Relaxed structures: Ba2Si3Ge

A uniaxial stress strained Ba2Si3Ge along [010]. Positive strain is tensile. Indices refer to the conventional cell of the ordered crystal (Imm2). On the tetragonal axes of the simpler crystal in which Si and Ge aren't told apart, [010] is of the type <100>. The atoms and the rest of the lattice relaxed, so that the only stress is the imposed one.

Ba2Si3Ge (Imm2), -1.5% uniaxial strain along [010], relaxed in PBEsol (VASP):
{"group": "Imm2", "cell": {"a": 4.594, "b": 4.644, "c": 14.226}, "sites": [["Ba", "2a", 0, 0, 0.2505], ["Ba", "2b", 0, 0.5, 0.9995], ["Ge", "2b", 0, 0.5, 0.583], ["Si", "2a", 0, 0, 0.6694], ["Si", "2a", 0, 0, 0.8335], ["Si", "2b", 0, 0.5, 0.4141]]}

Ba2Si3Ge (Imm2), +1.5% uniaxial strain along [010], relaxed in PBEsol (VASP):
{"group": "Imm2", "cell": {"a": 4.529, "b": 4.786, "c": 14.178}, "sites": [["Ba", "2a", 0, 0, 0.9983], ["Ba", "2b", 0, 0.5, 0.2519], ["Ge", "2a", 0, 0, 0.5839], ["Si", "2a", 0, 0, 0.4146], ["Si", "2b", 0, 0.5, 0.6684], ["Si", "2b", 0, 0.5, 0.833]]}

Ba2Si3Ge (Imm2), +3% uniaxial strain along [010], relaxed in PBEsol (VASP):
{"group": "Imm2", "cell": {"a": 4.498, "b": 4.856, "c": 14.161}, "sites": [["Ba", "2a", 0, 0, 0.9978], ["Ba", "2b", 0, 0.5, 0.2525], ["Ge", "2a", 0, 0, 0.5842], ["Si", "2a", 0, 0, 0.4148], ["Si", "2b", 0, 0.5, 0.668], ["Si", "2b", 0, 0.5, 0.8328]]}

Ba2Si3Ge (Imm2), +3% uniaxial strain along [010], other dimensions held, relaxed in PBEsol (VASP):
{"group": "Imm2", "cell": {"a": 4.56, "b": 4.856, "c": 14.203}, "sites": [["Ba", "2a", 0, 0, 0.9983], ["Ba", "2b", 0, 0.5, 0.2519], ["Ge", "2a", 0, 0, 0.5839], ["Si", "2a", 0, 0, 0.4145], ["Si", "2b", 0, 0.5, 0.6684], ["Si", "2b", 0, 0.5, 0.833]]}
